Magnetic moments of GdRhB2 (Pnma)

The starting structure is that of ErRuB2 (Pnma), with Er replaced by Gd, and Ru replaced by Rh.

VASP relaxed the atoms and the lattice in PBE+U, with PBE PAW potentials (B, Rh_pv, Gd), a 520 eV cutoff, Gaussian smearing of 0.1 eV, U = 6 eV on Gd f and 5×5×4 k-points along the computed cell's own vectors. The spins are collinear and spin–orbit coupling is left out, so no moment has an orbital part. An atom's moment is the part within a sphere round it, so the atoms' moments needn't add up to the cell's. In a test, a search of spin orders like the one below ended with antiparallel spins for three in four known antiferromagnets, and with parallel ones for seven in eight ferromagnets.

Computing times, on virtual CPUs of a shared server
Method | k-points | Work | Runs | Total CPU time
PBE+U (VASP) | 5×5×4 | 1 cell of 16 atoms, relaxed | 5 | 9.7 h
A total includes any relaxation, mostly from another method's geometry, and further runs for band edges, spin states, other properties or references, whose cells and meshes can differ.

The PBE+U formation energy is against the pure elements, each relaxed by the same method, and has no fitted corrections. In a test on known compounds, such values lay typically 0.05 eV per atom from measured enthalpies, and over 0.18 in one case of ten. It doesn't show whether the crystal is stable against other compounds.

The crystal is orthorhombic (Pnma). Its 16-atom cell in extended XYZ format, in Å:
16
Lattice="6.0257 0 0 0 5.3993 0 0 0 6.3669" pbc="T T T"
B 2.3 0.498 6.141
B 5.313 2.202 3.409
B 3.726 3.198 0.225
B 0.713 4.901 2.958
B 3.726 4.901 0.225
B 0.713 3.198 2.958
B 2.3 2.202 6.141
B 5.313 0.498 3.409
Rh 1.155 1.35 4.347
Rh 4.168 1.35 5.203
Rh 4.871 4.049 2.02
Rh 1.858 4.049 1.163
Gd 0.072 1.35 1.008
Gd 3.085 1.35 2.175
Gd 5.954 4.049 5.359
Gd 2.941 4.049 4.192

Spin moments in μB, in the same order of atoms:
PBE+U: −0.02 −0.02 −0.02 −0.02 −0.02 −0.02 −0.02 −0.02 −0.08 −0.08 −0.08 −0.08 6.89 6.89 6.89 6.89

Property | Method and value
Net spin moment of the 16-atom cell | PBE+U gives 28.08 μB
Formation energy | PBE+U gives −0.647 eV/atom
Volume | PBE+U gives 12.95 Å³ per atom

In PBE+U the state given has parallel spins, and no gap or one of under 0.1 eV. Its spins started with sizes of 7 μB on Gd. The crystal was first relaxed from a start with parallel spins, and two other patterns of signs were then tried at that geometry. The first state is the one given. The nearest other had antiparallel spins that cancel, and lay 3 meV per atom of Gd above it. So small a difference leaves the true order open. The relaxation kept the symmetry of the atoms and their starting spins. Any distortions of under 0.02 Å were then averaged out.